Crystal record: Li5Fe2Cr5O12 (C2)

The starting structure is that of Li5Fe2Ni5O12 (C2), with Ni replaced by Cr.

Method
VASP relaxed the atoms and the lattice in PBE+U, with PBE PAW potentials (Li_sv, O, Cr_pv, Fe_pv), a 520 eV cutoff, Gaussian smearing of 0.05 eV, U = 3.7 eV on Cr d, U = 5.3 eV on Fe d and 5×5×3 k-points along the computed cell's own vectors. r2SCAN was run once at that geometry, with no U, from the same starting spins. Its potential for Cr has the 3p shell in the core. The spins are collinear and spin–orbit coupling is left out, so no moment has an orbital part. An atom's moment is the part within a sphere round it, so the atoms' moments needn't add up to the cell's. In a test, such moments on V to Ni lay typically 0.2 to 0.4 μB from measured ordered moments. In a test, a search of spin orders like the one below ended with antiparallel spins for three in four known antiferromagnets, and with parallel ones for seven in eight ferromagnets.

Computing times, on virtual CPUs of a shared Intel Xeon server
Method | k-points | Work | Runs | Total CPU time
PBE+U (VASP) | 5×5×3 | 1 cell of 24 atoms, relaxed | 11 | 26 h
r2SCAN (VASP) | 5×5×3 | 1 cell of 24 atoms, fixed geometry | 1 | 6.3 h
A total includes any relaxation, mostly from another method's geometry, and further runs for band edges, spin states, other properties or references, whose cells and meshes can differ.

The PBE+U formation energy is against the pure elements, each relaxed by the same method but with no U on Cr or Fe. It includes the fitted corrections of Wang et al. (2021) that the Materials Project uses: −0.687 eV for each O, −1.999 eV for each Cr and −2.256 eV for each Fe. In a test on known compounds, such values lay typically 0.05 eV per atom from measured enthalpies, and over 0.18 in one case of ten. It doesn't show whether the crystal is stable against other compounds.

Structure
The crystal is monoclinic (C2). Its 24-atom cell in POSCAR format:
Li5Fe2Cr5O12
1.0
2.6256 -4.4326 0.0435
2.6256 4.4326 0.0435
-1.6741 0 9.6579
Li O Cr Fe
5 12 5 2
Direct
0.179 0.3506 0.7657
0.307 0.1494 0.2318
0.6494 0.821 0.2343
0.8506 0.693 0.7682
0.9111 0.0889 0
0.9361 0.7557 0.126
0.2443 0.0639 0.874
0.1601 0.6517 0.6219
0.3483 0.8399 0.3781
0.2818 0.4545 0.1259
0.5455 0.7182 0.8741
0.4371 0.2662 0.6155
0.7338 0.5629 0.3845
0.6362 0.1586 0.1295
0.8414 0.3638 0.8705
0.7765 0.9325 0.6172
0.0675 0.2235 0.3828
0.086 0.914 0.5
0.9933 0.4881 0.2447
0.5119 0.0067 0.7553
0.4226 0.5774 0.5
0.5793 0.4207 0
0.2483 0.7517 0
0.753 0.247 0.5

Spin moments in μB, in the same order of atoms:
PBE+U: 0.00 0.00 0.00 0.00 0.00 −0.04 −0.04 −0.03 −0.03 −0.02 −0.02 −0.03 −0.03 −0.03 −0.03 −0.04 −0.04 −2.91 2.90 2.90 2.92 2.94 −3.70 −3.71
r2SCAN: 0.00 0.00 0.00 0.00 0.00 −0.05 −0.05 −0.04 −0.04 −0.03 −0.03 −0.05 −0.05 −0.02 −0.02 −0.05 −0.05 −2.81 2.84 2.84 2.88 2.91 −3.62 −3.59

Results
Net spin moment of the 24-atom cell: PBE+U gives 1.00 μB, r2SCAN gives 1.00 μB
Formation energy: PBE+U gives −2.202 eV/atom
Volume: PBE+U gives 9.39 Å³ per atom

In PBE+U the state given has antiparallel spins that don't cancel, and a gap at the computed k-points. Its spins started with sizes of 4 μB on Cr and 5 μB on Fe. The crystal was first relaxed from a start with parallel spins, and two other patterns of signs were then tried at that geometry. The lower lay 11 meV per atom of Cr or Fe below the first state, so it was relaxed in its turn and is the one given. The first had parallel spins, with a net moment of 23.00 μB for this cell. An order that wasn't tried may lie lower. The relaxation kept the symmetry of the atoms and their starting spins. Any distortions of under 0.02 Å were then averaged out.